Relaxed structures: PtS

One point defect at a time was put into strained PtS: Pt vacancy; S-on-Pt antisite; Cu interstitial. The perfect cell has 32 atoms. Its lattice was held, and the atoms relaxed.

PtS (P42/mmc), under -1% of biaxial strain in the (001) plane, relaxed in PBEsol (VASP):
{"group": "P4_2/mmc", "cell": {"a": 3.439, "c": 6.12}, "sites": [["Pt", "2d", 0, 0.5, 0.5], ["S", "2e", 0, 0, 0.25]]}

A neutral Pt vacancy in PtS (P42/mmc), under -1% of biaxial strain in the (001) plane, 32-atom cell, spin-polarized, relaxed in PBEsol (VASP):
{"group": "Fmmm", "cell": {"a": 12.239, "b": 13.757, "c": 13.757}, "sites": [["Pt", "4b", 0, 0, 0.5], ["Pt", "8c", 0, 0.25, 0.25], ["Pt", "8h", 0, 0.2488, 0.5], ["Pt", "8i", 0, 0, 0.2372], ["Pt", "32p", 0.2479, 0.1247, 0.3717], ["S", "16n", 0.1215, 0, 0.37], ["S", "16n", 0.1303, 0, 0.118], ["S", "32p", 0.1249, 0.2485, 0.1254]]}

A neutral S-on-Pt antisite in PtS (P42/mmc), under -1% of biaxial strain in the (001) plane, 32-atom cell, relaxed in PBEsol (VASP):
{"group": "Fmmm", "cell": {"a": 12.239, "b": 13.757, "c": 13.757}, "sites": [["Pt", "4b", 0, 0, 0.5], ["Pt", "8c", 0, 0.25, 0.25], ["Pt", "8h", 0, 0.2479, 0.5], ["Pt", "8i", 0, 0, 0.2462], ["Pt", "32p", 0.2489, 0.1253, 0.3735], ["S", "4a", 0, 0, 0], ["S", "16n", 0.1236, 0, 0.3731], ["S", "16n", 0.1291, 0, 0.125], ["S", "32p", 0.1248, 0.2496, 0.1251]]}

A neutral Cu interstitial in PtS (P42/mmc), under -1% of biaxial strain in the (001) plane, 32-atom cell, relaxed in PBEsol (VASP):
{"group": "I-42m", "cell": {"a": 9.728, "c": 12.239}, "sites": [["Cu", "2b", 0, 0, 0.5], ["Pt", "8i", 0.1265, 0.1265, 0.1256], ["Pt", "8i", 0.1395, 0.1395, 0.6283], ["Pt", "16j", 0.1211, 0.3778, 0.8747], ["S", "8f", 0, 0.2504, 0], ["S", "8g", 0, 0.2558, 0.5], ["S", "16j", 0.0006, 0.2527, 0.7503]]}
